Computed properties of YLuFe2In4 (Amm2)

YLuFe2In4 was modelled from YNiIn2 (Cmcm) by replacing 50% of the Y by Lu in an ordered pattern, then replacing Ni by Fe.

The geometry is from r2SCAN (our DFT code, 500 eV cutoff) under symmetry constraints. Values from the hybrid HSE06 (our DFT code) and PBEsol (our DFT code) follow a separate relaxation.

Computing times, on virtual CPUs of a shared AMD EPYC server
Method | k-points | One run
r2SCAN (our DFT code) | 9×9×5 | 4.5 min on 4 CPUs
r2SCAN (VASP) | 9×9×5 | not given
PBEsol (our DFT code) | 9×9×5 | 3.6 min on 1 CPU
r2SCAN (our DFT code, second run) | 9×9×5 | 2.5 min on 2 CPUs
HSE06 (our DFT code) | 7×7×4 | 1.9 min on 12 CPUs
PBEsol+DMFT (w2dynamics) | 8×8×4 | not given
One run is the wall time to compute the 8-atom cell from scratch, at fixed geometry with those k-points, plus any analysis of its bands, orbitals and charges, which differs between methods. DMFT's k-points and times are for primitive cells, which can have fewer atoms, and one run covers its bands and all the iterations of its loop.

r2SCAN tends to overstate a metal's moments. HSE06 tends to make a metal's bands too wide and its moments too large, so a GGA is often nearer to measurement. The density of states is a broadened average over interpolated bands, and can be 20% or more from the value at the Fermi level itself. Bulk YLuFe2In4 was computed with parallel spins. At its relaxed geometry under PBEsol, the lower of two antiparallel starts ends about 45 meV per magnetic atom higher, and no other order was tried. That test may not hold for r2SCAN, which finds much larger moments.

{"space_group": "Amm2 (No. 38)", "abc_angstrom": [7.483, 4.28, 10.637], "angles": [90, 90, 90], "sites": [["Fe", "2b", 0.5, 0, 0.788], ["Fe", "2a", 0, 0, 0.2116], ["Lu", "2b", 0.5, 0, 0.0731], ["Y", "2a", 0, 0, 0.9279], ["In", "4c", 0.3019, 0, 0.3614], ["In", "4c", 0.2012, 0, 0.6383]]}

Property | r2SCAN | HSE06 | PBEsol
Formation energy (eV/atom) | −0.219 | −0.238 | −0.180
Spin moment per atom (μB) | 0.56 | 0.58 | 0.45
Volume per atom (Å³) | 21.29 | 21.98 | 20.26
Density of states at E_F (states/eV per atom) | 0.51 | 0.41 | 0.90

It has no band gap in r2SCAN. It has none in HSE06 either. Dynamical mean-field theory (PBEsol+DMFT in w2dynamics; U = 6.6 eV and J = 0.82 eV on Fe d; no 4f states) describes the paramagnet at 600 K. Such results depend on U and J. The paramagnet is a metal whose quasiparticles are damped, so its mass enhancement is rough. It has a mass enhancement of 3.8 and unscreened d moments of up to 1.9 μB.

At 0 K, the machine-learned potential MACE-MPA-0 finds no imaginary vibration in a supercell of 64 atoms.